Relaxed structures: WAg

Hydrostatic pressure was applied to WAg. The atoms and the lattice relaxed at each pressure.

WAg (Cmmm), at 2.5 GPa, relaxed in PBEsol (GPAW) (doubtful):
{"group": "Cmmm", "cell": {"a": 3.045, "b": 4.345, "c": 4.804}, "sites": [["Ag", "2c", 0, 0.5, 0.5], ["W", "2a", 0, 0, 0]]}

WAg (Cmmm), at 5 GPa, relaxed in PBEsol (GPAW) (doubtful):
{"group": "Cmmm", "cell": {"a": 3.081, "b": 4.292, "c": 4.744}, "sites": [["Ag", "2c", 0, 0.5, 0.5], ["W", "2a", 0, 0, 0]]}

WAg (Cmmm), at 7.5 GPa, relaxed in PBEsol (GPAW):
{"group": "Cmmm", "cell": {"a": 3.094, "b": 4.263, "c": 4.705}, "sites": [["Ag", "2c", 0, 0.5, 0.5], ["W", "2a", 0, 0, 0]]}
